Crystal record: WMoN2 (P-6)

This crystal was modelled from TiMoN2 (P-6; itself made from TaN by substitution) by replacing Ti by W.

We optimised the atoms and lattice with plane-wave PBEsol in VASP, keeping the symmetry. For comparison we relaxed it with the machine-learned potential PET-OMAD-S.

Computing times, on virtual CPUs of a shared server
Method | k-points | One run
PBEsol (VASP) | 8×8×6 | not given
rSCAN (Quantum ESPRESSO) | 8×8×6 | 15 min on 12 CPUs
PET-OMAD-S | n/a | under 1 s on 1 CPU
One run is the wall time to compute the 12-atom cell from scratch, at fixed geometry with those k-points, plus any analysis of its bands, orbitals and charges, which differs between methods.

The density of states is a broadened average over interpolated bands, and can be 20% or more from the value at the Fermi level itself.

The crystal is hexagonal (P-6). Its primitive cell in extended XYZ format, in Å:
12
Lattice="5.0936 0 0 -2.5468 4.4112 0 0 0 5.7436" pbc="T T T"
N 1.976 0.01 4.318
N 1.567 2.695 4.318
N 4.097 1.706 4.318
N 1.976 0.01 1.426
N 1.567 2.695 1.426
N 4.097 1.706 1.426
W 2.547 1.47 0
W 0 2.941 2.872
W 2.547 1.47 2.872
Mo 0 0 4.063
Mo 0 2.941 0
Mo 0 0 1.681

Property | PBEsol | PET-OMAD-S
Formation energy (eV/atom) | −0.323 | −0.377
Volume per atom (Å³) | 10.75 | 10.64
Density of states within 0.4 eV of E_F (states/eV per atom) | 0.59 | n/a

It has no band gap in PBEsol, and the states at the Fermi level are mainly Mo d and W d.

At 0 K, PET-OMAD-S finds a vibration that is very soft or unstable.